Relaxed structures: In4Al2N5As

In In4Al2N5As, one Al atom in 6 (4-fold site) was replaced by Si, Zn or Ga. All runs used one cell of 36 atoms, in which the atoms and the lattice relaxed.

In4Al2N5As (Cm), relaxed in HSE06:
{"group": "Cm", "cell": {"a": 13.324, "b": 3.436, "c": 8.313, "beta": 106.18}, "sites": [["Al", "2a", 0.3009, 0.5, 0.5204], ["Al", "2a", 0.3893, 0, 0.2756], ["As", "2a", 0.1699, 0.5, 0.6689], ["In", "2a", 0.0295, 0, 0.5956], ["In", "2a", 0.1086, 0, 0.2424], ["In", "2a", 0.2278, 0.5, 0.9875], ["In", "2a", 0.4351, 0, 0.8909], ["N", "2a", 0.0911, 0.5, 0.0801], ["N", "2a", 0.2852, 0, 0.401], ["N", "2a", 0.3277, 0, 0.0464], ["N", "2a", 0.4125, 0.5, 0.7227], ["N", "2a", 0.4625, 0.5, 0.3285]]}

In4Al2N5As (Cm), relaxed in HISS:
{"group": "Cm", "cell": {"a": 13.171, "b": 3.446, "c": 8.225, "beta": 106.2}, "sites": [["Al", "2a", 0.3004, 0.5, 0.5224], ["Al", "2a", 0.3893, 0, 0.2752], ["As", "2a", 0.1679, 0.5, 0.6675], ["In", "2a", 0.0306, 0, 0.5961], ["In", "2a", 0.1091, 0, 0.2423], ["In", "2a", 0.2279, 0.5, 0.9852], ["In", "2a", 0.4354, 0, 0.8907], ["N", "2a", 0.0918, 0.5, 0.0817], ["N", "2a", 0.2846, 0, 0.4015], ["N", "2a", 0.3268, 0, 0.0451], ["N", "2a", 0.4135, 0.5, 0.7247], ["N", "2a", 0.4626, 0.5, 0.3276]]}

Si substituting for Al (4-fold site) in In4Al2N5As (Cm), 1 in 6, relaxed in r2SCAN:
36
Lattice="2.2621 0 -7.935 -6.7202 -5.178 0.0361 -6.7202 5.178 0.0361" pbc="T T T"
In -0.846 -1.726 -7.808
In -0.807 1.723 -7.784
In -7.527 0.003 -7.748
In -3.857 3.452 -7.079
In -3.832 -3.457 -7.04
In -3.832 0.005 -7.04
N -3.912 -1.726 -5.711
N -10.632 -0.014 -5.68
N -3.912 1.74 -5.716
As -0.79 -1.726 -5.275
As -7.486 -0.01 -5.187
As -0.766 1.736 -5.223
In 0.931 -0.029 -4.751
In -5.769 -1.726 -4.689
In -5.789 1.755 -4.715
Al -2.886 -1.726 -4.111
Al -9.618 0.005 -4.072
Al -2.898 1.721 -4.108
N -2.96 0.004 -3.185
N -9.789 -1.726 -3.11
N -9.68 1.722 -3.149
N -5.42 -1.726 -2.552
N -5.39 1.859 -2.557
N -12.11 -0.133 -2.521
Al -4.579 -3.47 -2.156
Al -4.579 0.018 -2.156
Si -4.576 3.452 -2.172
In -7.575 -1.726 -1.862
In -0.927 -0.013 -1.939
In -7.648 1.739 -1.902
N -7.756 -3.466 -0.596
N -7.756 0.014 -0.596
N -7.786 3.452 -0.599
N -11.009 -1.726 -0.411
N -4.293 0.022 -0.337
N -11.013 1.704 -0.3

Si substituting for Al (4-fold site) in In4Al2N5As (Cm), 1 in 6, relaxed in PBEsol:
36
Lattice="2.2706 0 -7.9761 -6.7332 -5.1126 0.0398 -6.7332 5.1126 0.0398" pbc="T T T"
In -0.827 -1.704 -7.861
In -7.526 -0.004 -7.806
In -0.792 1.709 -7.846
In -3.829 -3.411 -7.073
In -3.829 0.003 -7.073
In -3.862 3.408 -7.116
N -3.901 -1.704 -5.722
N -10.642 -0.014 -5.695
N -3.909 1.718 -5.735
As -0.81 -1.704 -5.315
As -0.792 1.722 -5.281
As -7.526 -0.017 -5.241
In 0.951 -0.022 -4.774
In -5.758 -1.704 -4.709
In -5.782 1.726 -4.735
Al -2.9 -1.704 -4.098
Al -9.643 -0.002 -4.069
Al -2.91 1.706 -4.109
N -2.955 0.01 -3.177
N -9.833 -1.704 -3.119
N -9.688 1.694 -3.138
N -5.416 -1.704 -2.581
N -5.415 1.823 -2.578
N -12.148 -0.119 -2.538
Al -4.59 -3.43 -2.162
Al -4.59 0.022 -2.162
Si -4.602 3.408 -2.188
In -7.573 -1.704 -1.875
In -0.925 -0.002 -1.947
In -7.658 1.706 -1.907
N -7.759 -3.416 -0.574
N -7.759 0.008 -0.574
N -7.793 3.408 -0.592
N -11.051 -1.704 -0.416
N -4.306 0.021 -0.335
N -11.04 1.683 -0.295

Si substituting for Al (4-fold site) in In4Al2N5As (Cm), 1 in 6, relaxed in HSE06:
36
Lattice="2.2575 0 -7.9112 -6.6881 -5.1885 0.0412 -6.6881 5.1885 0.0412" pbc="T T T"
In -0.839 -1.73 -7.785
In -0.799 1.724 -7.757
In -7.487 0.005 -7.716
In -3.809 -3.464 -7.012
In -3.809 0.005 -7.012
In -3.833 3.459 -7.049
N -3.892 -1.73 -5.7
N -10.58 -0.014 -5.662
N -3.892 1.744 -5.704
As -0.778 -1.73 -5.259
As -7.439 -0.008 -5.16
As -0.751 1.738 -5.201
In -5.738 -1.73 -4.671
In 0.93 -0.031 -4.736
In -5.758 1.76 -4.695
Al -2.87 -1.73 -4.097
Al -9.57 0.005 -4.051
Al -2.882 1.724 -4.092
N -2.936 0.004 -3.169
N -9.728 -1.73 -3.084
N -9.624 1.726 -3.128
N -5.4 -1.73 -2.539
N -12.053 -0.138 -2.503
N -5.364 1.868 -2.544
Si -4.552 3.459 -2.157
Al -4.558 -3.476 -2.144
Al -4.558 0.017 -2.144
In -7.545 -1.73 -1.85
In -0.923 -0.014 -1.93
In -7.611 1.744 -1.889
N -7.72 -3.472 -0.599
N -7.72 0.013 -0.599
N -7.749 3.459 -0.598
N -10.952 -1.73 -0.392
N -4.27 0.022 -0.327
N -10.958 1.708 -0.286

Si substituting for Al (4-fold site) in In4Al2N5As (Cm), 1 in 6, relaxed in HISS:
36
Lattice="2.2383 0 -7.8684 -6.6373 -5.157 0.0393 -6.6373 5.157 0.0393" pbc="T T T"
In -0.835 -1.719 -7.739
In -7.435 0.003 -7.675
In -0.798 1.716 -7.715
In -3.785 -3.443 -6.977
In -3.785 0.005 -6.977
In -3.81 3.438 -7.013
N -3.87 -1.719 -5.674
N -3.869 1.733 -5.678
N -10.507 -0.014 -5.639
As -0.761 -1.719 -5.235
As -7.374 -3.429 -5.142
As -7.374 -0.009 -5.142
In 0.922 -0.028 -4.706
In -5.715 1.747 -4.667
In -5.695 -1.719 -4.643
Al -2.842 -1.719 -4.083
Al -2.854 1.715 -4.078
Al -9.491 0.004 -4.039
N -2.906 0.005 -3.15
N -9.658 -1.719 -3.07
N -9.543 1.714 -3.111
N -5.364 -1.719 -2.531
N -11.973 -0.139 -2.495
N -5.336 1.858 -2.534
Al -4.522 -3.453 -2.13
Al -4.522 0.015 -2.13
Si -4.523 3.438 -2.146
In -0.918 -0.012 -1.912
In -7.555 1.731 -1.873
In -7.487 -1.719 -1.835
N -7.663 -3.45 -0.596
N -7.663 0.012 -0.596
N -7.692 3.438 -0.598
N -10.872 -1.719 -0.393
N -4.235 0.021 -0.323
N -10.872 1.698 -0.284

Zn substituting for Al (4-fold site) in In4Al2N5As (Cm), 1 in 6, relaxed in r2SCAN:
36
Lattice="2.276 0 -8.0938 -6.7034 -5.1134 0.0534 -6.7034 5.1134 0.0534" pbc="T T T"
In -0.796 -1.704 -7.971
In -7.522 -0.009 -7.967
In -0.819 1.714 -8.02
In -3.811 -3.41 -7.162
In -3.811 0.001 -7.162
In -3.798 3.409 -7.148
N -3.889 -1.704 -5.775
N -3.871 1.701 -5.769
N -10.575 0.003 -5.715
As -0.764 1.664 -5.466
As -0.769 -1.704 -5.404
As -7.468 0.04 -5.413
In -5.762 -1.704 -4.768
In 0.995 0.005 -4.782
In -5.709 1.699 -4.728
Al -2.857 -1.704 -4.163
Al -2.807 1.709 -4.175
Al -9.51 -0.005 -4.122
N -9.456 -1.704 -3.22
N -2.906 0.002 -3.201
N -9.609 1.703 -3.148
N -5.457 -1.704 -2.638
N -12.247 0.13 -2.575
N -5.543 1.574 -2.629
Al -4.607 -3.388 -2.192
Al -4.607 -0.021 -2.192
Zn -4.614 3.409 -2.209
In -7.598 -1.704 -1.905
In -0.895 0.009 -1.935
In -7.598 1.695 -1.881
N -7.744 -3.398 -0.556
N -7.744 -0.011 -0.556
N -7.742 3.409 -0.559
N -4.307 -0.016 -0.353
N -11.01 1.721 -0.3
N -11.012 -1.704 -0.211

Zn substituting for Al (4-fold site) in In4Al2N5As (Cm), 1 in 6, relaxed in PBEsol:
36
Lattice="2.2791 0 -8.0981 -6.6884 -5.0877 0.0602 -6.6884 5.0877 0.0602" pbc="T T T"
In -0.78 -1.696 -7.983
In -7.487 -0.009 -7.968
In -0.799 1.704 -8.029
In -3.792 -3.394 -7.156
In -3.792 0.002 -7.156
In -3.776 3.392 -7.147
N -3.873 -1.696 -5.773
N -3.851 1.695 -5.766
N -10.54 0.001 -5.706
As -0.777 1.647 -5.476
As -0.782 -1.696 -5.419
As -7.465 0.049 -5.416
In -5.749 -1.696 -4.772
In 1.001 0.001 -4.79
In -5.687 1.695 -4.73
Al -2.804 1.7 -4.155
Al -2.857 -1.696 -4.146
Al -9.492 -0.004 -4.095
N -9.428 -1.696 -3.191
N -2.89 0.002 -3.183
N -9.579 1.694 -3.123
N -5.448 -1.696 -2.643
N -12.216 0.114 -2.571
N -5.527 1.582 -2.631
Al -4.599 -3.375 -2.188
Al -4.599 -0.017 -2.188
Zn -4.598 3.392 -2.206
In -7.573 -1.696 -1.898
In -0.887 0.007 -1.938
In -7.575 1.689 -1.878
N -7.718 -3.383 -0.548
N -7.718 -0.009 -0.548
N -7.718 3.392 -0.548
N -4.302 -0.014 -0.345
N -10.99 1.71 -0.285
N -10.987 -1.696 -0.206

Zn substituting for Al (4-fold site) in In4Al2N5As (Cm), 1 in 6, relaxed in HSE06:
36
Lattice="2.2698 0 -8.076 -6.6771 -5.1137 0.0555 -6.6771 5.1137 0.0555" pbc="T T T"
In -0.791 -1.705 -7.957
In -0.813 1.713 -7.999
In -7.49 -0.008 -7.944
In -3.793 -3.41 -7.142
In -3.793 0.001 -7.142
In -3.779 3.409 -7.127
N -3.875 -1.705 -5.768
N -3.859 1.7 -5.762
N -10.536 0.004 -5.707
As -0.758 1.667 -5.454
As -0.761 -1.705 -5.396
As -7.435 0.037 -5.398
In -5.736 -1.705 -4.753
In 0.992 0.008 -4.773
In -5.686 1.697 -4.718
Al -2.845 -1.705 -4.153
Al -2.797 1.71 -4.166
Al -9.474 -0.006 -4.11
N -9.409 -1.705 -3.208
N -2.886 0.002 -3.189
N -9.563 1.703 -3.134
N -5.439 -1.705 -2.631
N -12.205 0.135 -2.571
N -5.528 1.57 -2.626
Al -4.591 -3.388 -2.184
Al -4.591 -0.021 -2.184
Zn -4.598 3.409 -2.195
In -7.568 -1.705 -1.895
In -0.892 0.011 -1.927
In -7.569 1.693 -1.872
N -7.714 -3.398 -0.556
N -7.714 -0.011 -0.556
N -7.711 3.409 -0.561
N -4.287 -0.015 -0.346
N -10.964 1.72 -0.29
N -10.962 -1.705 -0.194

Zn substituting for Al (4-fold site) in In4Al2N5As (Cm), 1 in 6, relaxed in HISS:
36
Lattice="2.2503 0 -8.0268 -6.625 -5.0885 0.0537 -6.625 5.0885 0.0537" pbc="T T T"
In -0.79 -1.696 -7.906
In -7.437 -0.009 -7.893
In -0.812 1.705 -7.947
In -3.77 -3.394 -7.102
In -3.77 0.002 -7.102
In -3.758 3.392 -7.089
N -3.847 -1.696 -5.74
N -10.463 0.004 -5.68
N -3.838 1.692 -5.734
As -0.742 -1.696 -5.369
As -7.367 0.03 -5.37
As -0.742 1.666 -5.424
In -5.687 -1.696 -4.721
In 0.98 0.009 -4.742
In -5.645 1.687 -4.688
Al -2.813 -1.696 -4.137
Al -9.396 -0.008 -4.095
Al -2.771 1.704 -4.148
N -9.333 -1.696 -3.188
N -2.854 0.002 -3.17
N -9.479 1.694 -3.116
N -5.403 -1.696 -2.615
N -12.116 0.134 -2.56
N -5.491 1.562 -2.613
Al -4.556 -3.373 -2.168
Al -4.556 -0.019 -2.168
Zn -4.564 3.392 -2.179
In -7.513 -1.696 -1.879
In -0.889 0.011 -1.912
In -7.514 1.685 -1.858
N -7.657 -3.381 -0.556
N -7.657 -0.011 -0.556
N -7.656 3.392 -0.563
N -4.251 -0.015 -0.339
N -10.876 1.711 -0.286
N -10.876 -1.696 -0.191

Ga substituting for Al (4-fold site) in In4Al2N5As (Cm), 1 in 6, relaxed in r2SCAN:
36
Lattice="2.2671 0 -8.0369 -6.697 -5.1623 0.0474 -6.697 5.1623 0.0474" pbc="T T T"
In -0.808 -1.721 -7.904
In -7.503 0.006 -7.86
In -0.806 1.715 -7.908
In -3.807 -3.441 -7.123
In -3.807 -0.001 -7.123
In -3.819 3.442 -7.111
N -3.881 -1.721 -5.762
N -3.885 1.717 -5.76
N -10.582 0.004 -5.713
As -0.753 -1.721 -5.353
As -0.757 1.724 -5.364
As -7.454 -0.004 -5.317
In 0.954 0.008 -4.787
In -5.74 -1.721 -4.735
In -5.743 1.713 -4.739
Al -2.845 -1.721 -4.159
Al -2.838 1.713 -4.167
Al -9.535 0.007 -4.12
N -9.573 -1.721 -3.183
N -2.919 0 -3.203
N -9.616 1.721 -3.156
N -5.444 -1.721 -2.595
N -12.179 0.048 -2.555
N -5.482 1.673 -2.602
Al -4.586 -3.43 -2.179
Al -4.586 -0.012 -2.179
Ga -4.598 3.442 -2.179
In -7.597 -1.721 -1.891
In -0.916 0.004 -1.937
In -7.613 1.717 -1.89
N -7.736 -3.438 -0.58
N -7.736 -0.003 -0.58
N -7.735 3.442 -0.583
N -10.978 -1.721 -0.253
N -4.283 -0.002 -0.348
N -10.98 1.723 -0.3

Ga substituting for Al (4-fold site) in In4Al2N5As (Cm), 1 in 6, relaxed in PBEsol:
36
Lattice="2.272 0 -8.0395 -6.6798 -5.1428 0.0564 -6.6798 5.1428 0.0564" pbc="T T T"
In -0.789 -1.714 -7.912
In -7.465 0.006 -7.856
In -0.785 1.708 -7.913
In -3.784 -3.428 -7.115
In -3.784 -0.001 -7.115
In -3.795 3.429 -7.104
N -3.858 -1.714 -5.758
N -3.863 1.71 -5.757
N -10.543 0.004 -5.701
As -0.76 -1.714 -5.364
As -0.764 1.72 -5.372
As -7.444 -0.005 -5.315
In 0.958 0.008 -4.796
In -5.715 -1.714 -4.734
In -5.721 1.706 -4.74
Al -2.837 -1.714 -4.139
Al -9.512 0.007 -4.09
Al -2.833 1.707 -4.146
N -9.539 -1.714 -3.156
N -2.901 0 -3.186
N -9.581 1.714 -3.129
N -5.432 -1.714 -2.594
N -5.468 1.672 -2.604
N -12.148 0.043 -2.548
Al -4.577 -3.419 -2.173
Al -4.577 -0.01 -2.173
Ga -4.587 3.429 -2.171
In -7.573 -1.714 -1.883
In -0.907 0.003 -1.938
In -7.587 1.711 -1.882
N -7.708 -3.426 -0.568
N -7.708 -0.003 -0.568
N -7.708 3.429 -0.571
N -4.274 -0.001 -0.338
N -10.954 1.716 -0.281
N -10.95 -1.714 -0.236

Ga substituting for Al (4-fold site) in In4Al2N5As (Cm), 1 in 6, relaxed in HSE06:
36
Lattice="2.2616 0 -8.019 -6.6699 -5.1628 0.0504 -6.6699 5.1628 0.0504" pbc="T T T"
In -0.802 -1.721 -7.889
In -0.8 1.715 -7.889
In -7.47 0.006 -7.838
In -3.788 -3.441 -7.102
In -3.788 -0.001 -7.102
In -3.799 3.442 -7.09
N -3.866 -1.721 -5.754
N -3.87 1.717 -5.753
N -10.54 0.004 -5.702
As -0.748 1.726 -5.352
As -0.745 -1.721 -5.343
As -7.418 -0.005 -5.301
In 0.952 0.009 -4.776
In -5.713 -1.721 -4.719
In -5.718 1.712 -4.726
Al -2.827 1.714 -4.155
Al -2.833 -1.721 -4.147
Al -9.497 0.007 -4.105
N -9.526 -1.721 -3.166
N -2.898 0 -3.19
N -9.568 1.721 -3.139
N -5.425 -1.721 -2.587
N -5.463 1.675 -2.596
N -12.133 0.046 -2.546
Al -4.569 -3.431 -2.17
Al -4.569 -0.01 -2.17
Ga -4.579 3.442 -2.169
In -7.566 -1.721 -1.88
In -0.912 0.005 -1.929
In -7.582 1.716 -1.879
N -7.705 -3.439 -0.58
N -7.705 -0.003 -0.58
N -7.703 3.442 -0.584
N -4.263 -0.002 -0.34
N -10.933 1.723 -0.289
N -10.929 -1.721 -0.242

Ga substituting for Al (4-fold site) in In4Al2N5As (Cm), 1 in 6, relaxed in HISS:
36
Lattice="2.2362 0 -7.9337 -6.5947 -5.1734 0.0499 -6.5947 5.1734 0.0499" pbc="T T T"
In -0.802 -1.724 -7.789
In -0.8 1.719 -7.789
In -7.395 0.005 -7.739
In -3.751 -3.448 -7.025
In -3.751 -0.001 -7.025
In -3.76 3.449 -7.014
N -3.83 -1.724 -5.708
N -10.428 0.004 -5.658
N -3.833 1.72 -5.708
As -0.715 -1.724 -5.276
As -0.717 1.727 -5.285
As -7.311 -0.003 -5.235
In -5.661 -1.724 -4.672
In 0.931 0.007 -4.728
In -5.664 1.718 -4.678
Al -2.79 -1.724 -4.118
Al -9.378 0.006 -4.076
Al -2.783 1.718 -4.126
N -2.858 0.001 -3.16
N -9.415 -1.724 -3.134
N -9.453 1.724 -3.11
N -5.368 -1.724 -2.553
N -5.401 1.685 -2.561
N -11.996 0.04 -2.511
Al -4.519 -3.44 -2.143
Al -4.519 -0.009 -2.143
Ga -4.528 3.449 -2.145
In -7.488 -1.724 -1.858
In -0.908 0.004 -1.906
In -7.502 1.721 -1.856
N -7.625 -3.446 -0.585
N -7.625 -0.003 -0.585
N -7.623 3.449 -0.587
N -4.207 -0.002 -0.326
N -10.802 1.726 -0.276
N -10.799 -1.724 -0.235
